Relaxed structures: Pb

Films of Pb with (0001) faces were cut to different thicknesses. Each has the bulk's composition, and bare surfaces. The in-plane lattice was held at the bulk's, and all atoms relaxed.

Pb (P63/mmc), relaxed in LDA (VASP):
{"group": "P6_3/mmc", "cell": {"a": 3.41, "c": 5.79}, "sites": [["Pb", "2c", "1/3", "2/3", 0.25]]}

The (0001) surface of Pb (P63/mmc), 8.8 Å film, relaxed in PBEsol (Quantum ESPRESSO):
3
Lattice="3.4388 0 0 -1.7194 2.9781 0 0 0 18.8372" pbc="T T F"
Pb 0 1.985 6.541
Pb 1.719 0.993 9.419
Pb 0 1.985 12.297

The (0001) surface of Pb (P63/mmc), 8.8 Å film, relaxed in LDA (VASP):
3
Lattice="3.4103 0 0 -1.7051 2.9534 0 0 0 18.8372" pbc="T T F"
Pb 0 1.969 6.566
Pb 1.705 0.984 9.419
Pb 0 1.969 12.271

The (0001) surface of Pb (P63/mmc), 11.7 Å film, relaxed in LDA (VASP):
4
Lattice="3.4103 0 0 -1.7051 2.9534 0 0 0 21.7558" pbc="T T F"
Pb 0 1.969 6.633
Pb 1.705 0.984 9.365
Pb 0 1.969 12.391
Pb 1.705 0.984 15.122

The (0001) surface of Pb (P63/mmc), 14.6 Å film, relaxed in PBEsol (Quantum ESPRESSO):
5
Lattice="3.4388 0 0 -1.7194 2.9781 0 0 0 24.6744" pbc="T T F"
Pb 0 1.985 6.633
Pb 1.719 0.993 9.398
Pb 0 1.985 12.337
Pb 1.719 0.993 15.276
Pb 0 1.985 18.041

The (0001) surface of Pb (P63/mmc), 14.6 Å film, relaxed in LDA (VASP):
5
Lattice="3.4103 0 0 -1.7051 2.9534 0 0 0 24.6744" pbc="T T F"
Pb 0 1.969 6.656
Pb 1.705 0.984 9.419
Pb 0 1.969 12.337
Pb 1.705 0.984 15.255
Pb 0 1.969 18.018

The (0001) surface of Pb (P63/mmc), 17.5 Å film, relaxed in LDA (VASP):
6
Lattice="3.4103 0 0 -1.7051 2.9534 0 0 0 27.593" pbc="T T F"
Pb 0 1.969 6.673
Pb 1.705 0.984 9.428
Pb 0 1.969 12.398
Pb 1.705 0.984 15.195
Pb 0 1.969 18.165
Pb 1.705 0.984 20.92
